Relaxed structures: InAl2GaSe6

Sheets with different numbers of (100) layers were taken from layered InAl2GaSe6, stacked as in the bulk. Indices refer to the conventional cell of the ordered crystal (Cm). Each sheet stands free in vacuum, and its atoms and in-plane lattice relaxed.

InAl2GaSe6 (Cm), relaxed in PBE+D3(BJ) (VASP):
{"group": "Cm", "cell": {"a": 17.027, "b": 3.846, "c": 7.394, "beta": 101.53}, "sites": [["Al", "2a", 0.0915, 0, 0.7913], ["Al", "2a", 0.4154, 0.5, 0.1904], ["Ga", "2a", 0.1452, 0.5, 0.2915], ["In", "2a", 0.3484, 0, 0.6677], ["Se", "2a", 0.0098, 0.5, 0.8063], ["Se", "2a", 0.1681, 0, 0.5495], ["Se", "2a", 0.1798, 0, 0.094], ["Se", "2a", 0.3209, 0.5, 0.9052], ["Se", "2a", 0.3245, 0.5, 0.4061], ["Se", "2a", 0.4963, 0, 0.298]]}

A sheet of InAl2GaSe6 (Cm), 1 layer, relaxed in PBE+D3(BJ) (VASP):
10
Lattice="3.7665 0 0 0 7.2719 0 0 0 19.2151" pbc="T T F"
Se 0 3.767 6.478
Se 0 0.195 6.627
In 1.883 2.039 7.329
Al 0 5.585 8.085
Se 1.883 5.035 9.484
Se 1.883 1.37 9.9
Al 0 1.85 11.293
Ga 1.883 5.541 11.937
Se 0 3.842 12.61
Se 0 7.135 12.709

A sheet of InAl2GaSe6 (Cm), 2 layers, relaxed in PBE+D3(BJ) (VASP):
20
Lattice="3.7842 0 0 0 7.2962 0 0 0 28.66" pbc="T T F"
Se 0 3.768 6.879
Se 0 0.182 7.021
In 1.892 2.031 7.698
Al 0 5.592 8.486
Se 1.892 5.066 9.888
Se 1.892 1.377 10.27
Al 0 1.847 11.647
Ga 1.892 5.606 12.362
Se 0 3.857 12.934
Se 0 7.183 13.081
Se 1.892 1.804 15.659
Se 1.892 5.426 15.657
In 0 3.638 16.308
Al 1.892 7.29 17.203
Se 0 6.731 18.572
Se 0 3.065 18.933
Al 1.892 3.52 20.328
Ga 0 7.23 21.017
Se 1.892 5.518 21.656
Se 1.892 1.534 21.759
